Relaxed structures: NbCrGe

In NbCrGe, every Ge atom was replaced by Si or Pb. Each began in the structure of NbCrGe, and the atoms and the lattice relaxed within its symmetry.

NbCrSi (P-62m), held on the lattice of NbCrGe, relaxed in PBEsol (VASP):
{"group": "P-62m", "cell": {"a": 6.69, "c": 3.324}, "sites": [["Cr", "3f", 0, 0.2538, 0], ["Nb", "3g", 0, 0.5961, 0.5], ["Si", "1b", 0, 0, 0.5], ["Si", "2c", "1/3", "2/3", 0]]}
